TiNbNi2 (Imma)

TiNbNi2 was derived from TiCu (P4/nmm) by replacing Cu by Ni, then replacing 50% of the Ti by Nb in an ordered pattern.

Structure relaxed by r2SCAN in our DFT code. Relaxed separately: the hybrid HSE06 (our DFT code), PBEsol (our DFT code) and the machine-learned potential PET-OMat-S.

Computing times, on virtual CPUs of a shared AMD EPYC server
Method | k-points | One run
r2SCAN (our DFT code) | 9×9×9 | 98 s on 1 CPU
r2SCAN (VASP) | 9×9×9 | not given
PBEsol (our DFT code) | 9×9×9 | 65 s on 1 CPU
r2SCAN (our DFT code, second run) | 9×9×9 | 54 s on 1 CPU
TM (VASP) | 9×9×9 | not given
HSE06 (our DFT code) | 7×7×7 | 52 s on 6 CPUs
PET-OMat-S | n/a | under 1 s on 1 CPU
One run is the wall time to compute the 8-atom cell from scratch, at fixed geometry with those k-points, plus any analysis of its bands, orbitals and charges, which differs between methods.

The properties listed below are for a state with no moment on Ni. HSE06 tends to make a metal's bands too wide and its moments too large, so a GGA is often nearer to measurement. The density of states is a broadened average over interpolated bands, and can be 20% or more from the value at the Fermi level itself.

The crystal is orthorhombic (Imma). Its primitive cell in POSCAR format:
TiNbNi2
1.0
-3.0963 3.0963 0
-3.1008 -3.1008 0
3.0986 0.0022 5.764
Nb Ti Ni
2 2 4
Direct
0.828 0.828 0.1559
0.172 0.672 0.8441
0.331 0.331 0.1621
0.669 0.169 0.8379
0.0597 0.0597 0.6194
0.5585 0.5585 0.6171
0.4415 0.9415 0.3829
0.9403 0.4403 0.3806

Property | r2SCAN | HSE06 | PBEsol | PET-OMat-S
Formation energy (eV/atom) | −0.250 | −0.251 | −0.276 | −0.261
Volume per atom (Å³) | 13.84 | 13.76 | 13.58 | 14.11
Bulk modulus (GPa) | n/a | n/a | 188 | 164
Density of states within 0.4 eV of E_F (states/eV per atom) | 0.72 | 0.44 | 0.75 | n/a
Shear modulus (GPa) | n/a | n/a | 71 | 59
Debye temperature from elasticity (K) | n/a | n/a | 420 | 385

It has no band gap in r2SCAN. It has none in HSE06 either.

At 0 K, PBEsol finds no imaginary vibration at the zone centre. Its r2SCAN energy of mixing from TiNi and NbNi in the P4/nmm structure is −41 meV/atom.